Relaxed structures: SnHgS2

In SnHgS2, every Hg atom was replaced by Zn or Cd. Each began in the structure of SnHgS2, and the atoms and the lattice relaxed within its symmetry.

SnHgS2 (P3m1), relaxed in LDA (CP2K) (doubtful: it relaxed to a cell whose proportions differ from the given one's by over 8%):
{"group": "P3m1", "cell": {"a": 3.597, "c": 8.754}, "sites": [["Hg", "1a", 0, 0, 0.0049], ["S", "1a", 0, 0, 0.6317], ["S", "1c", "2/3", "1/3", 0.2922], ["Sn", "1b", "1/3", "2/3", 0.4624]]}

SnZnS2 (P3m1), relaxed in r2SCAN (our DFT code):
{"group": "P3m1", "cell": {"a": 3.877, "c": 7.141}, "sites": [["S", "1a", 0, 0, 0.7052], ["S", "1c", "2/3", "1/3", 0.1406], ["Sn", "1b", "1/3", "2/3", 0.5017], ["Zn", "1a", 0, 0, 0.0436]]}

SnZnS2 (P3m1), relaxed in PBEsol (our DFT code):
{"group": "P3m1", "cell": {"a": 3.865, "c": 6.901}, "sites": [["S", "1a", 0, 0, 0.7033], ["S", "1c", "2/3", "1/3", 0.1519], ["Sn", "1b", "1/3", "2/3", 0.4917], ["Zn", "1a", 0, 0, 0.0442]]}

SnZnS2 (P3m1), relaxed in HSE06 (our DFT code):
{"group": "P3m1", "cell": {"a": 3.899, "c": 7.092}, "sites": [["S", "1a", 0, 0, 0.7023], ["S", "1c", "2/3", "1/3", 0.1454], ["Sn", "1b", "1/3", "2/3", 0.4993], ["Zn", "1a", 0, 0, 0.0441]]}

SnZnS2 (P3m1), relaxed in LDA (CP2K):
{"group": "P3m1", "cell": {"a": 3.831, "c": 6.853}, "sites": [["S", "1a", 0, 0, 0.7035], ["S", "1c", "2/3", "1/3", 0.1507], ["Sn", "1b", "1/3", "2/3", 0.4926], ["Zn", "1a", 0, 0, 0.0444]]}

SnCdS2 (P3m1), relaxed in r2SCAN (our DFT code):
{"group": "P3m1", "cell": {"a": 4.102, "c": 7.099}, "sites": [["Cd", "1a", 0, 0, 0.0421], ["S", "1a", 0, 0, 0.6816], ["S", "1c", "2/3", "1/3", 0.1767], ["Sn", "1b", "1/3", "2/3", 0.4908]]}

SnCdS2 (P3m1), relaxed in PBEsol (our DFT code):
{"group": "P3m1", "cell": {"a": 4.064, "c": 6.958}, "sites": [["Cd", "1a", 0, 0, 0.0418], ["S", "1a", 0, 0, 0.6804], ["S", "1c", "2/3", "1/3", 0.1834], ["Sn", "1b", "1/3", "2/3", 0.4855]]}

SnCdS2 (P3m1), relaxed in HSE06 (our DFT code):
{"group": "P3m1", "cell": {"a": 4.107, "c": 7.092}, "sites": [["Cd", "1a", 0, 0, 0.0423], ["S", "1a", 0, 0, 0.681], ["S", "1c", "2/3", "1/3", 0.177], ["Sn", "1b", "1/3", "2/3", 0.4908]]}

SnCdS2 (P3m1), relaxed in LDA (CP2K):
{"group": "P3m1", "cell": {"a": 4.034, "c": 6.927}, "sites": [["Cd", "1a", 0, 0, 0.0408], ["S", "1a", 0, 0, 0.6789], ["S", "1c", "2/3", "1/3", 0.1863], ["Sn", "1b", "1/3", "2/3", 0.485]]}

SnCdS2 (P3m1), held on the lattice of SnHgS2, relaxed in r2SCAN (our DFT code):
{"group": "P3m1", "cell": {"a": 3.656, "c": 9.7}, "sites": [["Cd", "1a", 0, 0, 0.0129], ["S", "1a", 0, 0, 0.6127], ["S", "1c", "2/3", "1/3", 0.3051], ["Sn", "1b", "1/3", "2/3", 0.4604]]}

SnCdS2 (P3m1), held on the lattice of SnHgS2, relaxed in PBEsol (our DFT code):
{"group": "P3m1", "cell": {"a": 3.626, "c": 9.266}, "sites": [["Cd", "1a", 0, 0, 0.038], ["S", "1a", 0, 0, 0.6146], ["S", "1c", "2/3", "1/3", 0.2846], ["Sn", "1b", "1/3", "2/3", 0.4539]]}

SnCdS2 (P3m1), held on the lattice of SnHgS2, relaxed in HSE06 (our DFT code) (doubtful: it relaxed to a cell whose proportions differ from the given one's by over 8%):
{"group": "P3m1", "cell": {"a": 3.656, "c": 10.555}, "sites": [["Cd", "1a", 0, 0, 0.0363], ["S", "1a", 0, 0, 0.5903], ["S", "1c", "2/3", "1/3", 0.312], ["Sn", "1b", "1/3", "2/3", 0.4524]]}

SnCdS2 (P3m1), held on the lattice of SnHgS2, relaxed in LDA (CP2K) (doubtful: it relaxed to a cell whose proportions differ from the given one's by over 8%):
{"group": "P3m1", "cell": {"a": 3.597, "c": 8.745}, "sites": [["Cd", "1a", 0, 0, 0.0136], ["S", "1a", 0, 0, 0.6318], ["S", "1c", "2/3", "1/3", 0.2846], ["Sn", "1b", "1/3", "2/3", 0.461]]}
